Relaxed structures: Cs4Mg2Cd2As3P

In Cs4Mg2Cd2As3P, every Cd atom was replaced by Zn or Pb. Each began in the structure of Cs4Mg2Cd2As3P, and the atoms and the lattice relaxed within its symmetry.

Cs4Mg2Cd2As3P (Fmm2), relaxed in PBEsol (our DFT code):
{"group": "Fmm2", "cell": {"a": 9.108, "b": 9.11, "c": 17.233}, "sites": [["As", "4a", 0, 0, 0.3397], ["As", "8b", 0.25, 0.25, 0.1613], ["Cd", "8d", 0.2476, 0, 0.751], ["Cs", "4a", 0, 0, 0.0741], ["Cs", "4a", 0, 0, 0.5737], ["Cs", "8b", 0.25, 0.25, 0.4254], ["Mg", "8c", 0, 0.2471, 0.751], ["P", "4a", 0, 0, 0.8354]]}

Cs4Mg2Cd2As3P (Fmm2), relaxed in LDA (SIESTA):
{"group": "Fmm2", "cell": {"a": 8.969, "b": 8.979, "c": 16.778}, "sites": [["As", "4a", 0, 0, 0.3421], ["As", "8b", 0.25, 0.25, 0.1585], ["Cd", "8d", 0.2467, 0, 0.7511], ["Cs", "4a", 0, 0, 0.0711], ["Cs", "4a", 0, 0, 0.5711], ["Cs", "8b", 0.25, 0.25, 0.428], ["Mg", "8c", 0, 0.2477, 0.7509], ["P", "4a", 0, 0, 0.8387]]}

Cs4Mg2Zn2As3P (Fmm2), relaxed in r2SCAN (our DFT code):
{"group": "Fmm2", "cell": {"a": 8.922, "b": 8.928, "c": 17.689}, "sites": [["As", "4a", 0, 0, 0.3323], ["As", "8b", 0.25, 0.25, 0.169], ["Cs", "4a", 0, 0, 0.0763], ["Cs", "4a", 0, 0, 0.5754], ["Cs", "8b", 0.25, 0.25, 0.4233], ["Mg", "8c", 0, 0.2481, 0.751], ["P", "4a", 0, 0, 0.8277], ["Zn", "8d", 0.2452, 0, 0.7509]]}

Cs4Mg2Zn2As3P (Fmm2), relaxed in HSE06 (our DFT code):
{"group": "Fmm2", "cell": {"a": 8.95, "b": 8.952, "c": 17.994}, "sites": [["As", "4a", 0, 0, 0.3313], ["As", "8b", 0.25, 0.25, 0.1699], ["Cs", "4a", 0, 0, 0.0804], ["Cs", "4a", 0, 0, 0.5792], ["Cs", "8b", 0.25, 0.25, 0.4194], ["Mg", "8c", 0, 0.2477, 0.751], ["P", "4a", 0, 0, 0.8267], ["Zn", "8d", 0.2455, 0, 0.7508]]}

Cs4Mg2Pb2As3P (Fmm2), relaxed in HSE06 (our DFT code):
{"group": "Fmm2", "cell": {"a": 9.897, "b": 10.293, "c": 16.353}, "sites": [["As", "4a", 0, 0, 0.1644], ["As", "8b", 0.25, 0.25, 0.3369], ["Cs", "4a", 0, 0, 0.4261], ["Cs", "4a", 0, 0, 0.9259], ["Cs", "8b", 0.25, 0.25, 0.0737], ["Mg", "8d", 0.2459, 0, 0.7485], ["P", "4a", 0, 0, 0.6717], ["Pb", "8c", 0, 0.2485, 0.7469]]}

Cs4Mg2Pb2As3P (Fmm2), relaxed in LDA (SIESTA):
{"group": "Fmm2", "cell": {"a": 9.739, "b": 10.015, "c": 15.782}, "sites": [["As", "4a", 0, 0, 0.1578], ["As", "8b", 0.25, 0.25, 0.3427], ["Cs", "4a", 0, 0, 0.4291], ["Cs", "4a", 0, 0, 0.9272], ["Cs", "8b", 0.25, 0.25, 0.073], ["Mg", "8d", 0.2468, 0, 0.7486], ["P", "4a", 0, 0, 0.6631], ["Pb", "8c", 0, 0.2483, 0.7472]]}

Cs4Mg2Pb2As3P (Fmm2), held on the lattice of Cs4Mg2Cd2As3P, relaxed in PBEsol (our DFT code):
{"group": "Fmm2", "cell": {"a": 9.108, "b": 9.11, "c": 17.232}, "sites": [["As", "4a", 0, 0, 0.3533], ["As", "8b", 0.25, 0.25, 0.1501], ["Cs", "4a", 0, 0, 0.0645], ["Cs", "4a", 0, 0, 0.5666], ["Cs", "8b", 0.25, 0.25, 0.4328], ["Mg", "8c", 0, 0.2467, 0.7512], ["P", "4a", 0, 0, 0.8445], ["Pb", "8d", 0.2488, 0, 0.2514]]}

Cs4Mg2Pb2As3P (Fmm2), held on the lattice of Cs4Mg2Cd2As3P, relaxed in r2SCAN (our DFT code):
{"group": "Fmm2", "cell": {"a": 9.223, "b": 9.225, "c": 17.501}, "sites": [["As", "4a", 0, 0, 0.1482], ["As", "8b", 0.25, 0.25, 0.3475], ["Cs", "4a", 0, 0, 0.4355], ["Cs", "4a", 0, 0, 0.9334], ["Cs", "8b", 0.25, 0.25, 0.0669], ["Mg", "8d", 0.246, 0, 0.749], ["P", "4a", 0, 0, 0.6586], ["Pb", "8c", 0, 0.2479, 0.2487]]}

Cs4Mg2Pb2As3P (Fmm2), held on the lattice of Cs4Mg2Cd2As3P, relaxed in HSE06 (our DFT code):
{"group": "Fmm2", "cell": {"a": 9.223, "b": 9.226, "c": 17.728}, "sites": [["As", "4a", 0, 0, 0.1478], ["As", "8b", 0.25, 0.25, 0.3465], ["Cs", "4a", 0, 0, 0.433], ["Cs", "4a", 0, 0, 0.9314], ["Cs", "8b", 0.25, 0.25, 0.0691], ["Mg", "8d", 0.2453, 0, 0.7491], ["P", "4a", 0, 0, 0.661], ["Pb", "8c", 0, 0.2466, 0.2487]]}
